Computed properties of Co9Cu (Amm2)

The starting structure is that of Co (P6_3/mmc), with 1/10 of the Co replaced by Cu in one ordered arrangement.

Method
The DFT code relaxed the cell in PBE, with the DFT code's soft PAW datasets, plane waves to 420 eV, Gaussian smearing of 0.1 eV. A copy was also relaxed with the machine-learned potential MACE-MPA-0.

Computing times, on virtual CPUs of a shared Intel Xeon (Granite Rapids) server
Method | k-points | One run
PBE | 9×9×9 | 1.8 min on 16 CPUs
MACE-MPA-0 | n/a | under 1 s on 1 CPU
One run is the wall time to compute the 10-atom cell from scratch, at fixed geometry with those k-points, plus any analysis of its bands, orbitals and charges, which differs between methods.

The density of states is a broadened average over interpolated bands, and can be 20% or more from the value at the Fermi level itself. Bulk Co9Cu was computed with parallel spins. At its relaxed geometry under PBE, the lower of two antiparallel starts ends about 75 meV per magnetic atom higher, and no other order was tried.

Structure
The crystal is orthorhombic, Amm2 (No. 38), with a = 4.045 Å, b = 12.505 Å, c = 4.330 Å. Its sites are Co 4e (1/2, 0.1010, 0.166), 4d (0, 0.2004, 0.331), 4e (1/2, 0.2997, 0.166), 4d (0, 0.3983, 0.335), 2b (1/2, 0, 0.670); Cu 2a (0, 0, 0.334).

Properties
Formation energy (eV/atom): PBE gives 0.036, MACE-MPA-0 gives 0.045
Spin moment per atom (μB): PBE gives 1.46
Volume per atom (Å³): PBE gives 10.95, MACE-MPA-0 gives 10.97
Bulk modulus (GPa): MACE-MPA-0 gives 186
Density of states at E_F (states/eV per atom): PBE gives 0.79

It has no band gap in PBE, and the states at the Fermi level are mainly Co d.

Stability
At 0 K, MACE-MPA-0 finds no imaginary vibration in a supercell of 80 atoms. In PBE it is unstable against its elements.